Computed properties of BaSnTi2O6 (Pmm2)

This crystal was built from BaSrTi2O6 (Pmm2; itself made from BaTiO3 by substitution) by replacing Sr by Sn.

VASP relaxed the cell in PBEsol, with PBE PAW potentials (O, Ti_sv, Sn_d, Ba_sv), a 520 eV cutoff, Gaussian smearing of 0.02 eV. That geometry also served for the hybrid HSE06 (VASP) and LDA+U (Quantum ESPRESSO; U = 3 eV on Ti 3d with ortho-atomic projectors).

Computing times, on virtual CPUs of a shared server
Method | k-points | One run
PBEsol (VASP) | 6×4×4 | not given
LDA+U (Quantum ESPRESSO) | 6×4×4 | 6.3 min on 2 CPUs
HSE06 (VASP) | 4×3×3 | not given
One run is the wall time to compute the 10-atom cell from scratch, at fixed geometry with those k-points, plus any analysis of its bands, orbitals and charges, which differs between methods.

A machine-learned potential finds that this structure, once disturbed, distorts and gains at least 38 meV per atom. The HSE06 k-mesh misses a band edge, which was reached by a step of 0.44 eV along the PBEsol bands.

Band gap (eV): PBEsol gives 1.24, HSE06 gives 2.32, LDA+U gives 1.60
Formation energy (eV/atom): PBEsol gives −2.788
Volume per atom (Å³): PBEsol gives 12.60
Harmonic-mean hole mass (m_e): LDA+U gives 0.65
Highest TO phonon at Γ (cm⁻¹): PBEsol gives 774

In PBEsol the gap is nearly direct; the valence edge is mainly O p and Sn s; the conduction edge is mainly Ti d. mBJ in the program VASP has no result, as it failed a test of convergence.

At 0 K, PBEsol finds it unstable, with imaginary vibration at the zone centre (down to 95i cm⁻¹).

Orthorhombic, Pmm2 (No. 25), with a = 3.909 Å, b = 5.639 Å, c = 5.714 Å
O 2h (1/2, 0.252, 0.728), 1a (0, 0, 0.459), 2h (1/2, 0.248, 0.225), 1b (0, 1/2, 0.988)
Ti 1c (1/2, 0, 0.531), 1d (1/2, 1/2, 0.007)
Sn 1a (0, 0, 0.068)
Ba 1b (0, 1/2, 0.501)

Ti has 6 O at 1.81 to 2.24 Å.